Re2IrNi3Ga2 (P-4m2)

This crystal was derived from Mn2IrNi3Ga2 (P-4m2) by replacing Mn by Re.

The geometry is from PBEsol (VASP, 500 eV cutoff) under symmetry constraints. Single-point runs followed with the hybrid HSE06 (our DFT code). Values from the machine-learned potential SevenNet-l3i5 follow a separate relaxation.

Computing times, on virtual CPUs of a shared AMD EPYC server
Method | k-points | One run
PBEsol (VASP) | 9×9×5 | not given
r2SCAN (our DFT code) | 9×9×5 | 2.6 min on 2 CPUs
HSE06 (our DFT code) | 7×7×4 | 66 s on 4 CPUs
SevenNet-l3i5 | n/a | under 1 s on 1 CPU
PBEsol+DMFT (w2dynamics) | 12×12×6 | not given
One run is the wall time to compute the 8-atom cell from scratch, at fixed geometry with those k-points, plus any analysis of its bands, orbitals and charges, which differs between methods. DMFT's k-points and times are for primitive cells, which can have fewer atoms, and one run covers its bands and all the iterations of its loop.

The properties listed below are for a state with no moment on Ni. HSE06 tends to make a metal's bands too wide and its moments too large, so a GGA is often nearer to measurement. The density of states is a broadened average over interpolated bands, and can be 20% or more from the value at the Fermi level itself.

Property | Method and value
Formation energy (eV/atom) | PBEsol gives −0.001, SevenNet-l3i5 gives −0.052
Volume per atom (Å³) | PBEsol gives 12.73, SevenNet-l3i5 gives 13.24
Bulk modulus (GPa) | SevenNet-l3i5 gives 239
Density of states at E_F (states/eV per atom) | PBEsol gives 0.99, HSE06 gives 0.56
Shear modulus (GPa) | SevenNet-l3i5 gives 43

It has no band gap in PBEsol, and the states at the Fermi level are mainly Re d and Ni d. It has none in HSE06 either. LDA in our DFT code disagrees on the shear modulus, giving 69 GPa. Dynamical mean-field theory (PBEsol+DMFT in w2dynamics; U = 8.5 eV and J = 0.93 eV on Ni d) describes the paramagnet at 600 K. Such results depend on U and J. The paramagnet is a Fermi liquid. It has a mass enhancement of 1.1 and no large unscreened d moment.

At 0 K, PBEsol in our DFT code finds no imaginary vibration at the zone centre, though SevenNet-l3i5 finds it unstable, with imaginary vibration in a supercell of 32 atoms (down to 36i cm⁻¹).

data_Re2IrNi3Ga2
_symmetry_space_group_name_H-M 'P-4m2'
_symmetry_Int_Tables_number 115
_cell_length_a 3.74
_cell_length_b 3.74
_cell_length_c 7.28
_cell_angle_alpha 90
_cell_angle_beta 90
_cell_angle_gamma 90
loop_
_atom_site_label
_atom_site_fract_x
_atom_site_fract_y
_atom_site_fract_z
Re1 0 0.5 0.2456
Ni1 0 0 0
Ni2 0.5 0.5 0
Ni3 0.5 0.5 0.5
Ga1 0.5 0 0.2318
Ir1 0 0 0.5